Ti4ZnGaC2 (P-6m2)

Ti4ZnGaC2 was built from Ti4ZnSiC2 (P-6m2; itself made from Cr2AlC by substitution) by replacing Si by Ga.

How was it computed?
VASP relaxed the cell in PBE, with PBE PAW potentials (C, Ti_sv, Zn, Ga_d), a 520 eV cutoff, Gaussian smearing of 0.1 eV. A copy was also relaxed with the machine-learned potential PET-OMat-S and PBEsol (GPAW).

Computing times, on virtual CPUs of a shared server
Method | k-points | One run
PBE (VASP) | 14×14×3 | not given
PBEsol (GPAW) | 14×14×3 | 3.2 min on 2 CPUs
PET-OMat-S | n/a | under 1 s on 1 CPU
One run is the wall time to compute the 8-atom cell from scratch, at fixed geometry with those k-points, plus any analysis of its bands, orbitals and charges, which differs between methods.

The density of states is a broadened average over interpolated bands, and can be 20% or more from the value at the Fermi level itself. The formation energy's elemental references include diamond-cubic C.

Where are the atoms?
The crystal is hexagonal (P-6m2). Its primitive cell in POSCAR format:
Ti4ZnGaC2
1.0
3.067 0 0
-1.5335 2.6561 0
0 0 13.614
C Ga Ti Zn
2 1 4 1
Direct
0 0 0.2478
0 0 0.7522
0.6667 0.3333 0
0.3333 0.6667 0.1634
0.6667 0.3333 0.6679
0.6667 0.3333 0.3321
0.3333 0.6667 0.8366
0.3333 0.6667 0.5

What is known of its stability?
At 0 K, PET-OMat-S finds no imaginary vibration in a supercell of 32 atoms.

What does the calculation predict?
Formation energy (eV/atom): PBE gives −0.688, PET-OMat-S gives −0.693, PBEsol gives −0.699
Volume per atom (Å³): PBE gives 13.86, PET-OMat-S gives 13.87, PBEsol gives 13.39
Bulk modulus (GPa): PET-OMat-S gives 122
Density of states at E_F (states/eV per atom): PBE gives 0.60, PBEsol gives 0.58

It has no band gap in PBE, and the states at the Fermi level are mainly Ti d.